Crystal record: Na2Ag3Cl5 (C2/m)

The starting structure is that of AgCl (Fm-3m), with 2/5 of the Ag replaced by Na in one ordered arrangement.

Method
We optimised the atoms and lattice with plane-wave PBEsol, keeping the symmetry. We then ran the hybrid HSEsol and r2SCAN on the result. For comparison we relaxed it with the machine-learned potential PET-OMAD-S.

Computing times, on virtual CPUs of a shared Intel Xeon (Granite Rapids) server
Method | k-points | One run
PBEsol | 7×7×7 | 1.7 min on 2 CPUs
r2SCAN | 7×7×7 | 3 min on 1 CPU
HSEsol | 4×4×4 | 2.7 min on 4 CPUs
PET-OMAD-S | n/a | under 1 s on 1 CPU
One run is the wall time to compute the 10-atom cell from scratch, at fixed geometry with those k-points, plus any analysis of its bands, orbitals and charges, which differs between methods.

Structure
The crystal is monoclinic, C2/m (No. 12), with a = 12.901 Å, b = 3.925 Å, c = 9.408 Å, β = 119.0°. Its sites are Na 4i (0.0989, 0, 0.395); Cl 4i (0.7015, 0, 0.293), 4i (0.8964, 0, 0.092), 2d (0, 1/2, 1/2); Ag 4i (0.3053, 0, 0.202), 2b (0, 1/2, 0). Na has 6 Cl at 2.77 to 2.81 Å; Ag has 6 Cl at 2.71 to 2.74 Å.

Properties
Property | Method and value
Band gap (eV) | PBEsol gives 1.59, HSEsol gives 3.09, r2SCAN gives 2.35
Formation energy (eV/atom) | PBEsol gives −0.992, PET-OMAD-S gives −0.980
Volume per atom (Å³) | PBEsol gives 20.83, PET-OMAD-S gives 20.83
Bulk modulus (GPa) | PBEsol gives 41, PET-OMAD-S gives 40
Harmonic-mean electron mass (m_e) | PBEsol gives 0.315, r2SCAN gives 0.342
Shear modulus (GPa) | PBEsol gives 11, PET-OMAD-S gives 12
Highest TO phonon at Γ (cm⁻¹) | PBEsol gives 198, PET-OMAD-S gives 199

In PBEsol the gap is indirect; the valence edge is mainly Cl p and Ag d; the conduction edge is mainly Ag s and Cl s.

Stability
At 0 K, PBEsol finds no imaginary vibration at the zone centre.